Relaxed structures: IrTe5

The outermost plane of Te on both faces of a (010) film of IrTe5 was replaced by S or Se. The film has 24 atoms in its cell. They relaxed, at the in-plane lattice that an earlier step gave it.

A (010) film of IrTe5, about 8 Å thick, relaxed in PBEsol:
24
Lattice="10.7328 0 0 -0.7982 7.6191 0 0 0 19.0934" pbc="T T F"
Te 3.744 1.621 6.436
Te -0.399 3.81 6.382
Te 6.191 5.998 6.436
Ir 4.967 3.81 6.796
Te 9.109 1.183 6.867
Te 0.825 6.436 6.867
Ir 0 0 8.535
Te 1.435 2.236 8.487
Te 8.5 5.383 8.487
Te 6.457 2.826 8.552
Te 3.477 4.793 8.552
Te 5.366 0 8.657
Te -0.399 3.81 10.437
Te 9.243 0.983 10.542
Te 0.692 6.636 10.542
Te 3.533 1.574 10.607
Ir 4.967 3.81 10.558
Te 6.402 6.045 10.607
Te 6.591 2.626 12.226
Te 3.344 4.993 12.226
Ir 0 0 12.298
Te 5.366 0 12.712
Te 1.224 2.188 12.657
Te 8.711 5.431 12.657

A (010) film of IrTe5, about 8 Å thick, relaxed in r2SCAN:
24
Lattice="10.7328 0 0 -0.7982 7.6191 0 0 0 19.0934" pbc="T T F"
Te 3.464 1.841 6.236
Te -0.399 3.81 6.219
Te 6.471 5.778 6.236
Te 9.145 1.184 6.767
Ir 4.967 3.81 6.767
Te 0.79 6.436 6.767
Ir 0 0 8.498
Te 1.435 2.253 8.456
Te 6.416 2.799 8.543
Te 3.518 4.82 8.543
Te 8.5 5.366 8.456
Te 5.366 0 8.615
Te -0.399 3.81 10.479
Te 9.284 1.011 10.55
Te 3.533 1.556 10.637
Ir 4.967 3.81 10.596
Te 6.402 6.063 10.637
Te 0.651 6.608 10.55
Ir 0 0 12.326
Te 6.555 2.626 12.326
Te 3.379 4.993 12.326
Te 5.366 0 12.875
Te 1.504 1.969 12.857
Te 8.431 5.65 12.857

A (010) film of IrTe5, about 8 Å thick, with S for the outermost Te, relaxed in PBEsol:
24
Lattice="10.7328 0 0 -0.7982 7.6191 0 0 0 19.3334" pbc="T T F"
S 3.457 2.229 6.767
S 6.477 5.39 6.767
S -0.399 3.81 6.93
Te 9.113 1.439 6.978
Te 0.821 6.18 6.978
Ir 4.967 3.81 7.167
Ir 0 0 8.411
Te 1.509 2.279 8.525
Te 8.425 5.34 8.525
Te 5.366 0 8.724
Te 6.423 2.738 8.921
Te 3.511 4.881 8.921
Te 9.277 1.072 10.413
Te 0.658 6.547 10.413
Te -0.399 3.81 10.609
Te 3.458 1.531 10.808
Te 6.477 6.088 10.808
Ir 4.967 3.81 10.923
Ir 0 0 12.166
S 5.366 0 12.403
Te 6.587 2.371 12.356
Te 3.348 5.248 12.356
S 1.51 1.58 12.566
S 8.424 6.039 12.566

A (010) film of IrTe5, about 8 Å thick, with S for the outermost Te, relaxed in r2SCAN:
24
Lattice="10.7328 0 0 -0.7982 7.6191 0 0 0 19.3334" pbc="T T F"
S 3.39 2.287 6.691
S 6.544 5.332 6.691
S -0.399 3.81 6.788
Te 9.149 1.408 6.855
Te 0.786 6.211 6.855
Ir 4.967 3.81 7.145
Ir 0 0 8.375
Te 1.521 2.285 8.486
Te 8.413 5.334 8.486
Te 5.366 0 8.715
Te 6.396 2.737 8.92
Te 3.539 4.882 8.92
Te 9.304 1.073 10.414
Te 0.63 6.546 10.414
Te -0.399 3.81 10.619
Te 3.446 1.525 10.847
Te 6.489 6.095 10.847
Ir 4.967 3.81 10.958
Ir 0 0 12.188
S 5.366 0 12.546
Te 6.551 2.402 12.479
Te 3.383 5.217 12.479
S 1.577 1.523 12.643
S 8.358 6.096 12.643

A (010) film of IrTe5, about 8 Å thick, with Se for the outermost Te, relaxed in PBEsol:
24
Lattice="10.7328 0 0 -0.7982 7.6191 0 0 0 19.3334" pbc="T T F"
Se 3.547 1.972 6.691
Se 6.387 5.647 6.691
Se -0.399 3.81 6.798
Te 9.105 1.318 7.003
Ir 4.967 3.81 7.04
Te 0.829 6.301 7.003
Ir 0 0 8.554
Te 1.469 2.256 8.578
Te 8.466 5.363 8.578
Te 5.366 0 8.742
Te 6.449 2.769 8.777
Te 3.486 4.85 8.777
Te 9.251 1.04 10.556
Te -0.399 3.81 10.592
Te 0.683 6.579 10.556
Te 3.499 1.553 10.756
Ir 4.967 3.81 10.78
Te 6.436 6.066 10.756
Ir 0 0 12.293
Te 6.595 2.491 12.33
Te 3.34 5.128 12.33
Se 5.366 0 12.536
Se 1.42 1.837 12.642
Se 8.515 5.782 12.642

A (010) film of IrTe5, about 8 Å thick, with Se for the outermost Te, relaxed in r2SCAN:
24
Lattice="10.7328 0 0 -0.7982 7.6191 0 0 0 19.3334" pbc="T T F"
Se 3.393 2.124 6.54
Se 6.542 5.495 6.54
Se -0.399 3.81 6.668
Te 9.125 1.296 6.892
Te 0.81 6.323 6.892
Ir 4.967 3.81 7.022
Ir 0 0 8.498
Te 1.47 2.273 8.535
Te 8.464 5.346 8.535
Te 5.366 0 8.718
Te 6.414 2.763 8.787
Te 3.52 4.856 8.787
Te 9.286 1.047 10.547
Te 0.649 6.572 10.547
Te -0.399 3.81 10.615
Te 3.497 1.536 10.799
Ir 4.967 3.81 10.835
Te 6.438 6.083 10.799
Ir 0 0 12.311
Te 6.576 2.513 12.441
Te 3.359 5.106 12.441
Se 5.366 0 12.665
Se 1.575 1.685 12.793
Se 8.36 5.934 12.793
